Relaxed structures: In4Ga2TeSe5

In a sheet of In4Ga2TeSe5, a fraction x of the In atoms was replaced by Al. Every composition used one cell of 24 atoms with 8 of these sites, and the atoms and the in-plane lattice relaxed.

A sheet of In4Ga2TeSe5, relaxed in PBEsol (GPAW):
24
Lattice="10.4483 -0.0007 0 -1.4963 7.763 0 0 0 18.4355" pbc="T T F"
Te 8.966 1.726 6.489
Te 8.218 5.608 6.489
Se 2.256 0.434 6.613
Se 1.508 4.316 6.613
Se 5.215 3.018 6.675
Se 4.467 6.899 6.675
In 2.972 2.585 7.914
In 2.223 6.466 7.914
In 0.08 0.015 8.024
In 6.671 1.285 8.01
In -0.668 3.897 8.024
In 5.922 5.167 8.01
Ga 0.015 0.003 10.63
Ga 6.736 1.297 10.616
Ga -0.733 3.884 10.63
Ga 5.988 5.179 10.616
In 2.955 2.582 10.665
In 2.207 6.464 10.665
Se 8.956 1.724 11.688
Se 8.208 5.606 11.688
Se 5.346 3.043 11.787
Se 4.598 6.924 11.787
Se 2.108 0.406 11.922
Se 1.36 4.287 11.922

A sheet of AlIn7Ga4Te2Se10, relaxed in PBEsol (GPAW):
24
Lattice="10.399 -0.0017 0 -1.49 7.7328 0 0 0 18.4365" pbc="T T F"
Te 8.963 1.684 6.575
Se 1.513 4.297 6.589
Te 8.201 5.631 6.584
Se 2.163 0.418 6.712
Se 5.202 2.996 6.682
Se 4.419 6.88 6.676
Al 0.089 0.02 7.895
In 2.958 2.599 7.948
In 5.858 5.154 8.042
In 2.203 6.412 7.955
In 6.625 1.264 8.054
In -0.614 3.887 8.074
Ga 0.018 0.006 10.434
Ga 5.953 5.157 10.645
Ga 6.702 1.293 10.654
In 2.945 2.585 10.697
Ga -0.718 3.869 10.667
In 2.201 6.426 10.703
Se 8.183 5.623 11.643
Se 8.944 1.685 11.653
Se 5.324 3.032 11.829
Se 4.576 6.896 11.829
Se 2.051 0.397 11.866
Se 1.358 4.269 11.98

A sheet of Al5In3Ga4Te2Se10, relaxed in PBEsol (GPAW):
24
Lattice="10.1706 -0.0001 0 -1.4561 7.5579 0 0 0 18.2849" pbc="T T F"
Te 8.699 1.64 6.482
Te 7.952 5.486 6.494
Se 1.549 4.216 6.572
Se 2.174 0.421 6.677
Se 5.109 2.934 6.776
Se 4.346 6.727 6.775
Al 0.092 0.021 7.806
Al 6.497 1.241 7.845
Al 5.745 5.038 7.839
In -0.596 3.8 7.994
In 2.846 2.534 8.107
In 2.107 6.259 8.114
Ga 0.01 0.005 10.338
Ga 6.528 1.259 10.36
Ga 5.792 5.034 10.355
Ga -0.708 3.781 10.575
Al 2.914 2.527 10.75
Al 2.182 6.293 10.753
Se 8.708 1.637 11.567
Se 5.149 2.951 11.631
Se 7.962 5.495 11.557
Se 4.415 6.73 11.628
Se 2.124 0.411 11.72
Se 1.444 4.195 11.821

A sheet of Al3InGa2TeSe5, relaxed in PBEsol (GPAW):
24
Lattice="10.1228 -0.0022 0 -1.4508 7.529 0 0 0 18.247" pbc="T T F"
Se 2.184 0.421 6.624
Te 8.676 1.67 6.551
Se 1.458 4.185 6.624
Te 7.951 5.435 6.551
Se 5.057 2.927 6.744
Se 4.331 6.691 6.744
Al 0.144 0.027 7.826
Al 6.427 1.238 7.847
Al -0.582 3.792 7.826
Al 5.701 5.003 7.847
In 2.822 2.496 8.119
In 2.097 6.261 8.119
Ga 0.029 0.006 10.338
Ga -0.696 3.77 10.338
Ga 6.483 1.249 10.356
Ga 5.757 5.013 10.356
Al 2.901 2.511 10.761
Al 2.175 6.275 10.761
Se 8.68 1.672 11.482
Se 7.954 5.436 11.482
Se 5.127 2.94 11.642
Se 4.401 6.704 11.642
Se 2.117 0.407 11.747
Se 1.391 4.172 11.747

A sheet of Al4Ga2TeSe5, relaxed in PBEsol (GPAW):
24
Lattice="10.0097 -0.0052 0 -1.4368 7.4562 0 0 0 18.1713" pbc="T T F"
Te 8.584 1.653 6.497
Te 7.866 5.382 6.497
Se 2.224 0.428 6.727
Se 4.939 2.885 6.738
Se 1.505 4.156 6.727
Se 4.221 6.613 6.738
Al 0.111 0.021 7.857
Al 6.353 1.224 7.853
Al 2.842 2.48 7.949
Al -0.607 3.75 7.857
Al 5.635 4.952 7.853
Al 2.124 6.208 7.949
Ga 0.016 0.003 10.355
Ga 6.413 1.236 10.353
Ga -0.702 3.732 10.355
Ga 5.695 4.964 10.353
Al 2.859 2.484 10.522
Al 2.141 6.212 10.522
Se 8.574 1.652 11.512
Se 7.856 5.38 11.512
Se 2.134 0.411 11.626
Se 5.024 2.901 11.584
Se 1.416 4.139 11.626
Se 4.305 6.629 11.584
